Relaxed structures: HfZrTi2Ta4Ge4

Hydrostatic pressure was applied to HfZrTi2Ta4Ge4. The atoms and the lattice relaxed at each pressure.

HfZrTi2Ta4Ge4 (Amm2), relaxed in BEEF-vdW (VASP):
{"group": "Amm2", "cell": {"a": 5.451, "b": 5.451, "c": 14.594}, "sites": [["Ge", "2a", 0, 0, 0.1859], ["Ge", "2a", 0, 0, 0.4625], ["Ge", "2b", 0.5, 0, 0.6848], ["Ge", "2b", 0.5, 0, 0.9626], ["Hf", "2b", 0.5, 0, 0.4993], ["Ta", "8f", 0.2503, 0.2499, 0.3224], ["Ti", "2a", 0, 0, 0.6502], ["Ti", "2b", 0.5, 0, 0.1501], ["Zr", "2a", 0, 0, 0.0006]]}

HfZrTi2Ta4Ge4 (Amm2), relaxed in r2SCAN+SOC (our DFT code):
{"group": "Amm2", "cell": {"a": 5.419, "b": 5.419, "c": 14.531}, "sites": [["Ge", "2a", 0, 0, 0.5381], ["Ge", "2a", 0, 0, 0.8136], ["Ge", "2b", 0.5, 0, 0.038], ["Ge", "2b", 0.5, 0, 0.3148], ["Hf", "2b", 0.5, 0, 0.5003], ["Ta", "8f", 0.2503, 0.2499, 0.6777], ["Ti", "2a", 0, 0, 0.3498], ["Ti", "2b", 0.5, 0, 0.85], ["Zr", "2a", 0, 0, 0.999]]}

HfZrTi2Ta4Ge4 (Amm2), at 4 GPa, relaxed in r2SCAN (our DFT code):
{"group": "Amm2", "cell": {"a": 5.372, "b": 5.372, "c": 14.44}, "sites": [["Ge", "2a", 0, 0, 0.5376], ["Ge", "2a", 0, 0, 0.8139], ["Ge", "2b", 0.5, 0, 0.0376], ["Ge", "2b", 0.5, 0, 0.3151], ["Hf", "2b", 0.5, 0, 0.4998], ["Ta", "8f", 0.2503, 0.25, 0.6777], ["Ti", "2a", 0, 0, 0.3504], ["Ti", "2b", 0.5, 0, 0.8505], ["Zr", "2a", 0, 0, 0.9986]]}

HfZrTi2Ta4Ge4 (Amm2), at 4 GPa, relaxed in PBEsol (our DFT code):
{"group": "Amm2", "cell": {"a": 5.335, "b": 5.334, "c": 14.342}, "sites": [["Ge", "2a", 0, 0, 0.1857], ["Ge", "2a", 0, 0, 0.4629], ["Ge", "2b", 0.5, 0, 0.6847], ["Ge", "2b", 0.5, 0, 0.9629], ["Hf", "2b", 0.5, 0, 0.5], ["Ta", "8f", 0.2502, 0.25, 0.3224], ["Ti", "2a", 0, 0, 0.6494], ["Ti", "2b", 0.5, 0, 0.1493], ["Zr", "2a", 0, 0, 0.0011]]}

HfZrTi2Ta4Ge4 (Amm2), at 4 GPa, relaxed in r2SCAN+SOC (our DFT code):
{"group": "Amm2", "cell": {"a": 5.373, "b": 5.373, "c": 14.426}, "sites": [["Ge", "2a", 0, 0, 0.5377], ["Ge", "2a", 0, 0, 0.8139], ["Ge", "2b", 0.5, 0, 0.0376], ["Ge", "2b", 0.5, 0, 0.3151], ["Hf", "2b", 0.5, 0, 0.5], ["Ta", "8f", 0.2503, 0.25, 0.6777], ["Ti", "2a", 0, 0, 0.3503], ["Ti", "2b", 0.5, 0, 0.8504], ["Zr", "2a", 0, 0, 0.9987]]}

HfZrTi2Ta4Ge4 (Amm2), at 4 GPa, relaxed in HSE06 (our DFT code):
{"group": "Amm2", "cell": {"a": 5.366, "b": 5.366, "c": 14.432}, "sites": [["Ge", "2a", 0, 0, 0.1863], ["Ge", "2a", 0, 0, 0.4619], ["Ge", "2b", 0.5, 0, 0.6855], ["Ge", "2b", 0.5, 0, 0.9619], ["Hf", "2b", 0.5, 0, 0.5011], ["Ta", "8f", 0.2502, 0.25, 0.3222], ["Ti", "2a", 0, 0, 0.6491], ["Ti", "2b", 0.5, 0, 0.149], ["Zr", "2a", 0, 0, 0.0021]]}

HfZrTi2Ta4Ge4 (Amm2), at 8 GPa, relaxed in r2SCAN (our DFT code):
{"group": "Amm2", "cell": {"a": 5.331, "b": 5.331, "c": 14.343}, "sites": [["Ge", "2a", 0, 0, 0.5372], ["Ge", "2a", 0, 0, 0.8142], ["Ge", "2b", 0.5, 0, 0.0372], ["Ge", "2b", 0.5, 0, 0.3154], ["Hf", "2b", 0.5, 0, 0.4996], ["Ta", "8f", 0.2502, 0.25, 0.6777], ["Ti", "2a", 0, 0, 0.3507], ["Ti", "2b", 0.5, 0, 0.8508], ["Zr", "2a", 0, 0, 0.9984]]}

HfZrTi2Ta4Ge4 (Amm2), at 8 GPa, relaxed in PBEsol (our DFT code):
{"group": "Amm2", "cell": {"a": 5.295, "b": 5.295, "c": 14.246}, "sites": [["Ge", "2a", 0, 0, 0.1854], ["Ge", "2a", 0, 0, 0.4633], ["Ge", "2b", 0.5, 0, 0.6844], ["Ge", "2b", 0.5, 0, 0.9633], ["Hf", "2b", 0.5, 0, 0.5003], ["Ta", "8f", 0.2502, 0.25, 0.3224], ["Ti", "2a", 0, 0, 0.6491], ["Ti", "2b", 0.5, 0, 0.149], ["Zr", "2a", 0, 0, 0.0013]]}

HfZrTi2Ta4Ge4 (Amm2), at 8 GPa, relaxed in r2SCAN+SOC (our DFT code):
{"group": "Amm2", "cell": {"a": 5.333, "b": 5.332, "c": 14.329}, "sites": [["Ge", "2a", 0, 0, 0.1859], ["Ge", "2a", 0, 0, 0.4627], ["Ge", "2b", 0.5, 0, 0.6846], ["Ge", "2b", 0.5, 0, 0.9627], ["Hf", "2b", 0.5, 0, 0.5003], ["Ta", "8f", 0.2503, 0.25, 0.3223], ["Ti", "2a", 0, 0, 0.6493], ["Ti", "2b", 0.5, 0, 0.1493], ["Zr", "2a", 0, 0, 0.0015]]}

HfZrTi2Ta4Ge4 (Amm2), at 8 GPa, relaxed in HSE06 (our DFT code):
{"group": "Amm2", "cell": {"a": 5.327, "b": 5.327, "c": 14.338}, "sites": [["Ge", "2a", 0, 0, 0.5377], ["Ge", "2a", 0, 0, 0.814], ["Ge", "2b", 0.5, 0, 0.0377], ["Ge", "2b", 0.5, 0, 0.3147], ["Hf", "2b", 0.5, 0, 0.4987], ["Ta", "8f", 0.2502, 0.25, 0.6778], ["Ti", "2a", 0, 0, 0.3512], ["Ti", "2b", 0.5, 0, 0.8514], ["Zr", "2a", 0, 0, 0.9978]]}

HfZrTi2Ta4Ge4 (Amm2), at 16 GPa, relaxed in r2SCAN (our DFT code):
{"group": "Amm2", "cell": {"a": 5.26, "b": 5.259, "c": 14.17}, "sites": [["Ge", "2a", 0, 0, 0.1853], ["Ge", "2a", 0, 0, 0.4634], ["Ge", "2b", 0.5, 0, 0.6842], ["Ge", "2b", 0.5, 0, 0.9634], ["Hf", "2b", 0.5, 0, 0.5008], ["Ta", "8f", 0.2502, 0.25, 0.3223], ["Ti", "2a", 0, 0, 0.6488], ["Ti", "2b", 0.5, 0, 0.1487], ["Zr", "2a", 0, 0, 0.0018]]}

HfZrTi2Ta4Ge4 (Amm2), at 16 GPa, relaxed in PBEsol (our DFT code):
{"group": "Amm2", "cell": {"a": 5.226, "b": 5.227, "c": 14.075}, "sites": [["Ge", "2a", 0, 0, 0.5361], ["Ge", "2a", 0, 0, 0.8151], ["Ge", "2b", 0.5, 0, 0.036], ["Ge", "2b", 0.5, 0, 0.3161], ["Hf", "2b", 0.5, 0, 0.4994], ["Ta", "8f", 0.2502, 0.25, 0.6776], ["Ti", "2a", 0, 0, 0.3513], ["Ti", "2b", 0.5, 0, 0.8514], ["Zr", "2a", 0, 0, 0.9985]]}

HfZrTi2Ta4Ge4 (Amm2), at 16 GPa, relaxed in BEEF-vdW (VASP):
{"group": "Amm2", "cell": {"a": 5.286, "b": 5.285, "c": 14.197}, "sites": [["Ge", "2a", 0, 0, 0.1848], ["Ge", "2a", 0, 0, 0.464], ["Ge", "2b", 0.5, 0, 0.6838], ["Ge", "2b", 0.5, 0, 0.964], ["Hf", "2b", 0.5, 0, 0.5004], ["Ta", "8f", 0.2502, 0.25, 0.3224], ["Ti", "2a", 0, 0, 0.6489], ["Ti", "2b", 0.5, 0, 0.1488], ["Zr", "2a", 0, 0, 0.0013]]}

HfZrTi2Ta4Ge4 (Amm2), at 16 GPa, relaxed in r2SCAN+SOC (our DFT code):
{"group": "Amm2", "cell": {"a": 5.261, "b": 5.261, "c": 14.158}, "sites": [["Ge", "2a", 0, 0, 0.1853], ["Ge", "2a", 0, 0, 0.4633], ["Ge", "2b", 0.5, 0, 0.6842], ["Ge", "2b", 0.5, 0, 0.9634], ["Hf", "2b", 0.5, 0, 0.5006], ["Ta", "8f", 0.2502, 0.25, 0.3223], ["Ti", "2a", 0, 0, 0.6489], ["Ti", "2b", 0.5, 0, 0.1488], ["Zr", "2a", 0, 0, 0.0017]]}

HfZrTi2Ta4Ge4 (Amm2), at 16 GPa, relaxed in HSE06 (our DFT code):
{"group": "Amm2", "cell": {"a": 5.257, "b": 5.257, "c": 14.171}, "sites": [["Ge", "2a", 0, 0, 0.1855], ["Ge", "2a", 0, 0, 0.4629], ["Ge", "2b", 0.5, 0, 0.6848], ["Ge", "2b", 0.5, 0, 0.9629], ["Hf", "2b", 0.5, 0, 0.5015], ["Ta", "8f", 0.2502, 0.25, 0.3223], ["Ti", "2a", 0, 0, 0.6483], ["Ti", "2b", 0.5, 0, 0.1482], ["Zr", "2a", 0, 0, 0.0024]]}
